Relaxed structures: MgO2

The amount of In in MgO2 was varied, by putting it in place of one Mg atom in cells of 48, 24 and 12 atoms. In each cell the atoms and the lattice relaxed.

In substituting for Mg in MgO2 (Pa-3), 6.25% In, spin-polarized, relaxed in r2SCAN:
{"group": "R-3", "cell": {"a": 13.733, "c": 8.472}, "sites": [["In", "3a", 0, 0, 0], ["Mg", "9e", 0, 0.5, 0], ["Mg", "18f", 0.0005, 0.2549, 0.9983], ["Mg", "18f", 0.0811, 0.1629, 0.6633], ["O", "6c", 0, 0, 0.373], ["O", "18f", 0.0015, 0.5002, 0.4119], ["O", "18f", 0.0247, 0.6363, 0.1383], ["O", "18f", 0.0269, 0.1458, 0.1346], ["O", "18f", 0.03, 0.2206, 0.47], ["O", "18f", 0.0543, 0.8557, 0.1929]]}

In substituting for Mg in MgO2 (Pa-3), 6.25% In, spin-polarized, relaxed in PBEsol:
{"group": "R-3", "cell": {"a": 13.752, "c": 8.483}, "sites": [["In", "3a", 0, 0, 0], ["Mg", "9e", 0, 0.5, 0], ["Mg", "18f", 0.0005, 0.2548, 0.998], ["Mg", "18f", 0.0809, 0.1629, 0.6631], ["O", "6c", 0, 0, 0.3738], ["O", "18f", 0.0014, 0.5001, 0.4124], ["O", "18f", 0.0248, 0.6363, 0.1386], ["O", "18f", 0.0274, 0.1461, 0.1349], ["O", "18f", 0.0297, 0.2207, 0.47], ["O", "18f", 0.0545, 0.8559, 0.1929]]}

In substituting for Mg in MgO2 (Pa-3), 12.5% In, relaxed in r2SCAN:
{"group": "R-3", "cell": {"a": 6.935, "c": 16.982}, "sites": [["In", "3a", 0, 0, 0], ["Mg", "3b", 0, 0, 0.5], ["Mg", "9d", 0, 0.5, 0.5], ["Mg", "9e", 0, 0.5, 0], ["O", "6c", 0, 0, 0.2052], ["O", "6c", 0, 0, 0.2934], ["O", "18f", 0.0381, 0.7698, 0.5679], ["O", "18f", 0.0461, 0.7649, 0.0706]]}

In substituting for Mg in MgO2 (Pa-3), 12.5% In, relaxed in PBEsol:
{"group": "R-3", "cell": {"a": 6.939, "c": 17.031}, "sites": [["In", "3a", 0, 0, 0], ["Mg", "3b", 0, 0, 0.5], ["Mg", "9d", 0, 0.5, 0.5], ["Mg", "9e", 0, 0.5, 0], ["O", "6c", 0, 0, 0.2055], ["O", "6c", 0, 0, 0.2931], ["O", "18f", 0.0387, 0.2683, 0.568], ["O", "18f", 0.0483, 0.2831, 0.0711]]}

In substituting for Mg in MgO2 (Pa-3), 25% In, spin-polarized, relaxed in r2SCAN:
12
Lattice="4.8828 -0.0649 0.0783 -0.0649 5.0138 -0.0699 0.0784 -0.0699 4.9835" pbc="T T T"
In -0.052 5.004 -0.064
Mg 2.422 2.465 0.01
O 4.439 2.036 0.51
O 2.94 4.322 0.613
O 2.033 2.011 2.048
O 0.442 4.506 2.066
Mg 0.019 2.463 2.463
Mg 2.428 4.937 2.467
O 4.48 0.354 2.938
O 2.889 2.849 2.956
O 1.982 0.538 4.39
O 0.483 2.824 4.494

In substituting for Mg in MgO2 (Pa-3), 25% In, spin-polarized, relaxed in PBEsol:
12
Lattice="4.8888 -0.0601 0.0799 -0.0601 5.015 -0.0623 0.08 -0.0621 4.9902" pbc="T T T"
In -0.047 5.006 -0.056
Mg 2.427 2.468 0.015
O 4.448 2.045 0.513
O 2.948 4.329 0.621
O 2.042 2.019 2.059
O 0.445 4.515 2.076
Mg 0.023 2.467 2.47
Mg 2.437 4.945 2.479
O 4.489 0.359 2.943
O 2.892 2.855 2.96
O 1.986 0.545 4.399
O 0.487 2.829 4.507
